Relaxed structures: Hf4CuGaC2

In Hf4CuGaC2, one Cu atom in 4 was replaced by Li, Ni or Zn. All runs used one cell of 32 atoms, in which the atoms and the lattice relaxed.

Hf4CuGaC2 (P-6m2), relaxed in r2SCAN+rVV10:
{"group": "P-6m2", "cell": {"a": 3.258, "c": 13.593}, "sites": [["C", "2i", "2/3", "1/3", 0.2457], ["Cu", "1a", 0, 0, 0], ["Ga", "1d", "1/3", "2/3", 0.5], ["Hf", "2g", 0, 0, 0.3363], ["Hf", "2h", "1/3", "2/3", 0.1488]]}

Li substituting for Cu in Hf4CuGaC2 (P-6m2), 1 in 4, relaxed in r2SCAN:
{"group": "P-6m2", "cell": {"a": 6.522, "c": 13.83}, "sites": [["C", "2i", "2/3", "1/3", 0.2511], ["C", "6n", 0.1656, 0.3311, 0.2474], ["Cu", "3j", 0.3756, 0.1878, 0], ["Ga", "1b", 0, 0, 0.5], ["Ga", "3k", 0.0051, 0.5026, 0.5], ["Hf", "2g", 0, 0, 0.1467], ["Hf", "2h", "1/3", "2/3", 0.3365], ["Hf", "6n", 0.3306, 0.1653, 0.3381], ["Hf", "6n", 0.5025, 0.005, 0.1561], ["Li", "1c", "1/3", "2/3", 0]]}

Li substituting for Cu in Hf4CuGaC2 (P-6m2), 1 in 4, relaxed in PBEsol:
{"group": "P-6m2", "cell": {"a": 6.468, "c": 13.783}, "sites": [["C", "2i", "2/3", "1/3", 0.2507], ["C", "6n", 0.1656, 0.3311, 0.2468], ["Cu", "3j", 0.3773, 0.1886, 0], ["Ga", "1b", 0, 0, 0.5], ["Ga", "3k", 0.0033, 0.5017, 0.5], ["Hf", "2g", 0, 0, 0.1465], ["Hf", "2h", "1/3", "2/3", 0.3365], ["Hf", "6n", 0.3306, 0.1653, 0.3377], ["Hf", "6n", 0.5024, 0.0048, 0.1565], ["Li", "1c", "1/3", "2/3", 0]]}

Li substituting for Cu in Hf4CuGaC2 (P-6m2), 1 in 4, relaxed in r2SCAN+rVV10:
{"group": "P-6m2", "cell": {"a": 6.504, "c": 13.769}, "sites": [["C", "2i", "2/3", "1/3", 0.2508], ["C", "6n", 0.1655, 0.3311, 0.2471], ["Cu", "3j", 0.3752, 0.1876, 0], ["Ga", "1b", 0, 0, 0.5], ["Ga", "3k", 0.005, 0.5025, 0.5], ["Hf", "2g", 0, 0, 0.1459], ["Hf", "2h", "1/3", "2/3", 0.3366], ["Hf", "6n", 0.3306, 0.1653, 0.3382], ["Hf", "6n", 0.5025, 0.0049, 0.1555], ["Li", "1c", "1/3", "2/3", 0]]}

Ni substituting for Cu in Hf4CuGaC2 (P-6m2), 1 in 4, relaxed in r2SCAN:
{"group": "P-6m2", "cell": {"a": 6.536, "c": 13.558}, "sites": [["C", "2i", "2/3", "1/3", 0.2424], ["C", "6n", 0.1676, 0.3352, 0.2455], ["Cu", "3j", 0.3002, 0.1501, 0], ["Ga", "1b", 0, 0, 0.5], ["Ga", "3k", 0.501, 0.0021, 0.5], ["Hf", "2g", 0, 0, 0.1525], ["Hf", "2h", "1/3", "2/3", 0.3357], ["Hf", "6n", 0.0025, 0.5013, 0.1439], ["Hf", "6n", 0.3352, 0.1676, 0.335], ["Ni", "1c", "1/3", "2/3", 0]]}

Ni substituting for Cu in Hf4CuGaC2 (P-6m2), 1 in 4, relaxed in PBEsol:
{"group": "P-6m2", "cell": {"a": 6.476, "c": 13.536}, "sites": [["C", "2i", "2/3", "1/3", 0.2417], ["C", "6n", 0.1677, 0.3355, 0.245], ["Cu", "3j", 0.2998, 0.1499, 0], ["Ga", "1b", 0, 0, 0.5], ["Ga", "3k", 0.5009, 0.0018, 0.5], ["Hf", "2g", 0, 0, 0.1532], ["Hf", "2h", "1/3", "2/3", 0.3355], ["Hf", "6n", 0.0025, 0.5013, 0.1446], ["Hf", "6n", 0.3353, 0.1676, 0.3347], ["Ni", "1c", "1/3", "2/3", 0]]}

Ni substituting for Cu in Hf4CuGaC2 (P-6m2), 1 in 4, relaxed in r2SCAN+rVV10:
{"group": "P-6m2", "cell": {"a": 6.518, "c": 13.505}, "sites": [["C", "2i", "2/3", "1/3", 0.2423], ["C", "6n", 0.1676, 0.3352, 0.2454], ["Cu", "3j", 0.3007, 0.1504, 0], ["Ga", "1b", 0, 0, 0.5], ["Ga", "3k", 0.5007, 0.0013, 0.5], ["Hf", "2g", 0, 0, 0.1522], ["Hf", "2h", "1/3", "2/3", 0.3359], ["Hf", "6n", 0.0024, 0.5012, 0.1435], ["Hf", "6n", 0.3352, 0.1676, 0.3352], ["Ni", "1c", "1/3", "2/3", 0]]}

Zn substituting for Cu in Hf4CuGaC2 (P-6m2), 1 in 4, relaxed in r2SCAN:
{"group": "P-6m2", "cell": {"a": 6.527, "c": 13.796}, "sites": [["C", "2i", "2/3", "1/3", 0.2503], ["C", "6n", 0.1659, 0.3317, 0.2472], ["Cu", "3j", 0.3825, 0.1912, 0], ["Ga", "1b", 0, 0, 0.5], ["Ga", "3k", 0.5004, 0.0007, 0.5], ["Hf", "2g", 0, 0, 0.1467], ["Hf", "2h", "1/3", "2/3", 0.338], ["Hf", "6n", 0.3318, 0.1659, 0.3376], ["Hf", "6n", 0.5004, 0.0008, 0.1558], ["Zn", "1c", "1/3", "2/3", 0]]}

Zn substituting for Cu in Hf4CuGaC2 (P-6m2), 1 in 4, relaxed in PBEsol:
{"group": "P-6m2", "cell": {"a": 6.472, "c": 13.756}, "sites": [["C", "2i", "2/3", "1/3", 0.2496], ["C", "6n", 0.1657, 0.3314, 0.2467], ["Cu", "3j", 0.3809, 0.1905, 0], ["Ga", "1b", 0, 0, 0.5], ["Ga", "3k", 0.001, 0.5005, 0.5], ["Hf", "2g", 0, 0, 0.147], ["Hf", "2h", "1/3", "2/3", 0.3374], ["Hf", "6n", 0.3318, 0.1659, 0.3373], ["Hf", "6n", 0.5003, 0.0007, 0.1558], ["Zn", "1c", "1/3", "2/3", 0]]}

Zn substituting for Cu in Hf4CuGaC2 (P-6m2), 1 in 4, relaxed in r2SCAN+rVV10:
{"group": "P-6m2", "cell": {"a": 6.51, "c": 13.739}, "sites": [["C", "2i", "2/3", "1/3", 0.2501], ["C", "6n", 0.1658, 0.3317, 0.2469], ["Cu", "3j", 0.3808, 0.1904, 0], ["Ga", "1b", 0, 0, 0.5], ["Ga", "3k", 0.5003, 0.0005, 0.5], ["Hf", "2g", 0, 0, 0.146], ["Hf", "2h", "1/3", "2/3", 0.3381], ["Hf", "6n", 0.3317, 0.1659, 0.3378], ["Hf", "6n", 0.5005, 0.0009, 0.1552], ["Zn", "1c", "1/3", "2/3", 0]]}
